Relaxed structures: NiCu9

A uniaxial stress strained NiCu9 along [11-20]. Positive strain is tensile. The atoms and the rest of the lattice relaxed, so that the only stress is the imposed one.

NiCu9 (P-6m2), spin-polarized, relaxed in PBEsol (VASP):
{"group": "P-6m2", "cell": {"a": 2.504, "c": 20.7}, "sites": [["Cu", "1c", "1/3", "2/3", 0], ["Cu", "2g", 0, 0, 0.1006], ["Cu", "2g", 0, 0, 0.3018], ["Cu", "2h", "1/3", "2/3", 0.2013], ["Cu", "2h", "1/3", "2/3", 0.4021], ["Ni", "1b", 0, 0, 0.5]]}

NiCu9 (P-6m2), -2% uniaxial strain along [11-20], spin-polarized, relaxed in PBEsol (VASP):
{"group": "Amm2", "cell": {"a": 20.772, "b": 2.454, "c": 4.372}, "sites": [["Cu", "2a", 0, 0, 0.6711], ["Cu", "4c", 0.1006, 0, 0.9971], ["Cu", "4c", 0.2012, 0, 0.6705], ["Cu", "4c", 0.3017, 0, 0.9958], ["Cu", "4c", 0.4021, 0, 0.6696], ["Ni", "2b", 0.5, 0, 0.9962]]}

NiCu9 (P-6m2), -1% uniaxial strain along [11-20], spin-polarized, relaxed in PBEsol (VASP):
{"group": "Amm2", "cell": {"a": 20.738, "b": 2.479, "c": 4.354}, "sites": [["Cu", "2a", 0, 0, 0.6689], ["Cu", "4c", 0.1006, 0, 0.9986], ["Cu", "4c", 0.2012, 0, 0.6686], ["Cu", "4c", 0.3018, 0, 0.9979], ["Cu", "4c", 0.4021, 0, 0.6681], ["Ni", "2b", 0.5, 0, 0.998]]}

NiCu9 (P-6m2), +1% uniaxial strain along [11-20], spin-polarized, relaxed in PBEsol (VASP):
{"group": "Amm2", "cell": {"a": 20.661, "b": 2.529, "c": 4.319}, "sites": [["Cu", "2a", 0, 0, 0.3356], ["Cu", "4c", 0.1006, 0, 0.9985], ["Cu", "4c", 0.2013, 0, 0.3353], ["Cu", "4c", 0.3018, 0, 0.9978], ["Cu", "4c", 0.4021, 0, 0.3349], ["Ni", "2b", 0.5, 0, 0.998]]}

NiCu9 (P-6m2), +2% uniaxial strain along [11-20], spin-polarized, relaxed in PBEsol (VASP):
{"group": "Amm2", "cell": {"a": 20.622, "b": 2.554, "c": 4.3}, "sites": [["Cu", "2a", 0, 0, 0.338], ["Cu", "4c", 0.1006, 0, 0.9966], ["Cu", "4c", 0.2012, 0, 0.3376], ["Cu", "4c", 0.3018, 0, 0.9954], ["Cu", "4c", 0.4021, 0, 0.3369], ["Ni", "2b", 0.5, 0, 0.9958]]}

NiCu9 (P-6m2), +2% uniaxial strain along [11-20], other dimensions held, spin-polarized, relaxed in PBEsol (VASP):
{"group": "Amm2", "cell": {"a": 20.701, "b": 2.554, "c": 4.337}, "sites": [["Cu", "2a", 0, 0, 0.3364], ["Cu", "4c", 0.1007, 0, 0.998], ["Cu", "4c", 0.2013, 0, 0.3361], ["Cu", "4c", 0.3019, 0, 0.9971], ["Cu", "4c", 0.4022, 0, 0.3354], ["Ni", "2b", 0.5, 0, 0.9971]]}
